Relaxed structures: Na2ScSbSe2S2

In Na2ScSbSe2S2, every Sb atom was replaced by P, As or Bi. Each began in the structure of Na2ScSbSe2S2, and the atoms and the lattice relaxed within its symmetry.

Na2ScSbSe2S2 (P2/m), relaxed in HSE06 (VASP):
{"group": "P2/m", "cell": {"a": 6.881, "b": 3.934, "c": 7.172, "beta": 108.9}, "sites": [["Na", "1a", 0, 0, 0], ["Na", "1e", 0.5, 0.5, 0], ["S", "2n", 0.2453, 0.5, 0.2872], ["Sb", "1g", 0.5, 0, 0.5], ["Sc", "1f", 0, 0.5, 0.5], ["Se", "2m", 0.2343, 0, 0.7279]]}

Na2ScSbSe2S2 (P2/m), relaxed in optPBE-vdW (VASP):
{"group": "P2/m", "cell": {"a": 6.959, "b": 3.976, "c": 7.183, "beta": 109.08}, "sites": [["Na", "1a", 0, 0, 0], ["Na", "1e", 0.5, 0.5, 0], ["S", "2n", 0.2414, 0.5, 0.2819], ["Sb", "1g", 0.5, 0, 0.5], ["Sc", "1f", 0, 0.5, 0.5], ["Se", "2m", 0.2336, 0, 0.731]]}

Na2ScPSe2S2 (P2/m), unstable to distortion according to a learned potential, relaxed in PBEsol (GPAW):
{"group": "P2/m", "cell": {"a": 6.537, "b": 3.744, "c": 7.015, "beta": 107.27}, "sites": [["Na", "1a", 0, 0, 0], ["Na", "1e", 0.5, 0.5, 0], ["P", "1g", 0.5, 0, 0.5], ["S", "2n", 0.2768, 0.5, 0.3039], ["Sc", "1f", 0, 0.5, 0.5], ["Se", "2m", 0.2492, 0, 0.7206]]}

Na2ScPSe2S2 (P2/m), unstable to distortion according to a learned potential, relaxed in r2SCAN (VASP):
{"group": "P2/m", "cell": {"a": 6.591, "b": 3.785, "c": 7.035, "beta": 107.55}, "sites": [["Na", "1a", 0, 0, 0], ["Na", "1e", 0.5, 0.5, 0], ["P", "1g", 0.5, 0, 0.5], ["S", "2n", 0.2741, 0.5, 0.3], ["Sc", "1f", 0, 0.5, 0.5], ["Se", "2m", 0.2488, 0, 0.7231]]}

Na2ScPSe2S2 (P2/m), unstable to distortion according to a learned potential, relaxed in optPBE-vdW (VASP):
{"group": "P2/m", "cell": {"a": 6.646, "b": 3.823, "c": 7.089, "beta": 107.62}, "sites": [["Na", "1a", 0, 0, 0], ["Na", "1e", 0.5, 0.5, 0], ["P", "1g", 0.5, 0, 0.5], ["S", "2n", 0.2711, 0.5, 0.2982], ["Sc", "1f", 0, 0.5, 0.5], ["Se", "2m", 0.2473, 0, 0.7239]]}

Na2ScAsSe2S2 (P2/m), unstable to distortion according to a learned potential, relaxed in PBEsol (GPAW):
{"group": "P2/m", "cell": {"a": 6.629, "b": 3.808, "c": 7.062, "beta": 107.9}, "sites": [["As", "1g", 0.5, 0, 0.5], ["Na", "1a", 0, 0, 0], ["Na", "1e", 0.5, 0.5, 0], ["S", "2n", 0.2637, 0.5, 0.2954], ["Sc", "1f", 0, 0.5, 0.5], ["Se", "2m", 0.2426, 0, 0.7241]]}

Na2ScAsSe2S2 (P2/m), unstable to distortion according to a learned potential, relaxed in r2SCAN (VASP):
{"group": "P2/m", "cell": {"a": 6.676, "b": 3.844, "c": 7.075, "beta": 108.07}, "sites": [["As", "1g", 0.5, 0, 0.5], ["Na", "1a", 0, 0, 0], ["Na", "1e", 0.5, 0.5, 0], ["S", "2n", 0.263, 0.5, 0.2928], ["Sc", "1f", 0, 0.5, 0.5], ["Se", "2m", 0.2432, 0, 0.7262]]}

Na2ScAsSe2S2 (P2/m), unstable to distortion according to a learned potential, relaxed in optPBE-vdW (VASP):
{"group": "P2/m", "cell": {"a": 6.74, "b": 3.881, "c": 7.131, "beta": 108.16}, "sites": [["As", "1g", 0.5, 0, 0.5], ["Na", "1a", 0, 0, 0], ["Na", "1e", 0.5, 0.5, 0], ["S", "2n", 0.2598, 0.5, 0.291], ["Sc", "1f", 0, 0.5, 0.5], ["Se", "2m", 0.2416, 0, 0.727]]}

Na2ScBiSe2S2 (P2/m), relaxed in PBEsol (GPAW):
{"group": "P2/m", "cell": {"a": 6.924, "b": 3.952, "c": 7.162, "beta": 109.36}, "sites": [["Bi", "1g", 0.5, 0, 0.5], ["Na", "1a", 0, 0, 0], ["Na", "1e", 0.5, 0.5, 0], ["S", "2n", 0.2343, 0.5, 0.2805], ["Sc", "1f", 0, 0.5, 0.5], ["Se", "2m", 0.2298, 0, 0.7302]]}

Na2ScBiSe2S2 (P2/m), relaxed in r2SCAN (VASP):
{"group": "P2/m", "cell": {"a": 6.977, "b": 3.983, "c": 7.177, "beta": 109.36}, "sites": [["Bi", "1g", 0.5, 0, 0.5], ["Na", "1a", 0, 0, 0], ["Na", "1e", 0.5, 0.5, 0], ["S", "2n", 0.2356, 0.5, 0.2787], ["Sc", "1f", 0, 0.5, 0.5], ["Se", "2m", 0.231, 0, 0.732]]}

Na2ScBiSe2S2 (P2/m), relaxed in optPBE-vdW (VASP):
{"group": "P2/m", "cell": {"a": 7.03, "b": 4.016, "c": 7.227, "beta": 109.45}, "sites": [["Bi", "1g", 0.5, 0, 0.5], ["Na", "1a", 0, 0, 0], ["Na", "1e", 0.5, 0.5, 0], ["S", "2n", 0.2335, 0.5, 0.2778], ["Sc", "1f", 0, 0.5, 0.5], ["Se", "2m", 0.2304, 0, 0.7327]]}

Na2ScAsSe2S2 (P2/m), held on the lattice of Na2ScSbSe2S2, relaxed in HSE06 (VASP):
{"group": "P2/m", "cell": {"a": 6.881, "b": 3.934, "c": 7.173, "beta": 108.9}, "sites": [["As", "1g", 0.5, 0, 0.5], ["Na", "1a", 0, 0, 0], ["Na", "1e", 0.5, 0.5, 0], ["S", "2n", 0.2643, 0.5, 0.3023], ["Sc", "1f", 0, 0.5, 0.5], ["Se", "2m", 0.2434, 0, 0.7197]]}

Na2ScAsSe2S2 (P2/m), held on the lattice of Na2ScSbSe2S2, relaxed in PBEsol (GPAW):
{"group": "P2/m", "cell": {"a": 6.849, "b": 3.908, "c": 7.11, "beta": 108.91}, "sites": [["As", "1g", 0.5, 0, 0.5], ["Na", "1a", 0, 0, 0], ["Na", "1e", 0.5, 0.5, 0], ["S", "2n", 0.2628, 0.5, 0.3008], ["Sc", "1f", 0, 0.5, 0.5], ["Se", "2m", 0.2428, 0, 0.72]]}

Na2ScAsSe2S2 (P2/m), held on the lattice of Na2ScSbSe2S2, relaxed in r2SCAN (VASP):
{"group": "P2/m", "cell": {"a": 6.904, "b": 3.941, "c": 7.129, "beta": 108.96}, "sites": [["As", "1g", 0.5, 0, 0.5], ["Na", "1a", 0, 0, 0], ["Na", "1e", 0.5, 0.5, 0], ["S", "2n", 0.2621, 0.5, 0.2978], ["Sc", "1f", 0, 0.5, 0.5], ["Se", "2m", 0.2429, 0, 0.7223]]}

Na2ScAsSe2S2 (P2/m), held on the lattice of Na2ScSbSe2S2, relaxed in optPBE-vdW (VASP):
{"group": "P2/m", "cell": {"a": 6.959, "b": 3.976, "c": 7.183, "beta": 109.08}, "sites": [["As", "1g", 0.5, 0, 0.5], ["Na", "1a", 0, 0, 0], ["Na", "1e", 0.5, 0.5, 0], ["S", "2n", 0.2586, 0.5, 0.2957], ["Sc", "1f", 0, 0.5, 0.5], ["Se", "2m", 0.2415, 0, 0.7235]]}
